Relaxed structures: NbMoSe4

In NbMoSe4, one Mo atom in 4 was replaced by In or Bi. All runs used one cell of 24 atoms, in which the atoms and the lattice relaxed.

In substituting for Mo in NbMoSe4 (P-6m2), 1 in 4, relaxed in r2SCAN+D3(BJ) (VASP):
{"group": "P-6m2", "cell": {"a": 6.916, "c": 12.796}, "sites": [["In", "1a", 0, 0, 0], ["Mo", "3j", 0.0081, 0.504, 0], ["Nb", "1f", "2/3", "1/3", 0.5], ["Nb", "3k", 0.173, 0.346, 0.5], ["Se", "2g", 0, 0, 0.3743], ["Se", "2i", "2/3", "1/3", 0.1234], ["Se", "6n", 0.1767, 0.3533, 0.1308], ["Se", "6n", 0.5012, 0.0025, 0.369]]}

In substituting for Mo in NbMoSe4 (P-6m2), 1 in 4, relaxed in rev-vdW-DF2 (VASP):
{"group": "P-6m2", "cell": {"a": 6.898, "c": 12.784}, "sites": [["In", "1a", 0, 0, 0], ["Mo", "3j", 0.0066, 0.5033, 0], ["Nb", "1f", "2/3", "1/3", 0.5], ["Nb", "3k", 0.1703, 0.3405, 0.5], ["Se", "2g", 0, 0, 0.371], ["Se", "2i", "2/3", "1/3", 0.1254], ["Se", "6n", 0.1775, 0.3551, 0.1332], ["Se", "6n", 0.5007, 0.0015, 0.3675]]}

Bi substituting for Mo in NbMoSe4 (P-6m2), 1 in 4, relaxed in rev-vdW-DF2 (VASP):
{"group": "P-6m2", "cell": {"a": 6.966, "c": 12.685}, "sites": [["Bi", "1a", 0, 0, 0], ["Mo", "3j", 0.0116, 0.5058, 0], ["Nb", "1f", "2/3", "1/3", 0.5], ["Nb", "3k", 0.1665, 0.3329, 0.5], ["Se", "2g", 0, 0, 0.368], ["Se", "2i", "2/3", "1/3", 0.1241], ["Se", "6n", 0.1826, 0.3651, 0.1359], ["Se", "6n", 0.5002, 0.0005, 0.3684]]}
